Relaxed structures: CaFePtSi2

In CaFePtSi2, every Pt atom was replaced by Pd, Ag or Au. Each began in the structure of CaFePtSi2, and the atoms and the lattice relaxed within its symmetry.

CaFePtSi2 (I-4m2), relaxed in PBEsol (VASP):
{"group": "I-4m2", "cell": {"a": 3.984, "c": 9.96}, "sites": [["Ca", "2a", 0, 0, 0], ["Fe", "2d", 0, 0.5, 0.75], ["Pt", "2c", 0, 0.5, 0.25], ["Si", "4e", 0, 0, 0.3753]]}

CaFePdSi2 (I-4m2), relaxed in r2SCAN (GPAW):
{"group": "I-4m2", "cell": {"a": 4.022, "c": 10.014}, "sites": [["Ca", "2a", 0, 0, 0], ["Fe", "2d", 0, 0.5, 0.75], ["Pd", "2c", 0, 0.5, 0.25], ["Si", "4e", 0, 0, 0.3739]]}

CaFeAgSi2 (I-4m2), spin-polarized, not the ground state, relaxed in r2SCAN (GPAW) (doubtful):
{"group": "I-4m2", "cell": {"a": 4.149, "c": 10.332}, "sites": [["Ag", "2c", 0, 0.5, 0.25], ["Ca", "2a", 0, 0, 0], ["Fe", "2d", 0, 0.5, 0.75], ["Si", "4e", 0, 0, 0.3855]]}

CaFeAuSi2 (I-4m2), spin-polarized, not the ground state, relaxed in r2SCAN (GPAW) (doubtful):
{"group": "I-4m2", "cell": {"a": 4.188, "c": 10.046}, "sites": [["Au", "2c", 0, 0.5, 0.25], ["Ca", "2a", 0, 0, 0], ["Fe", "2d", 0, 0.5, 0.75], ["Si", "4e", 0, 0, 0.3806]]}
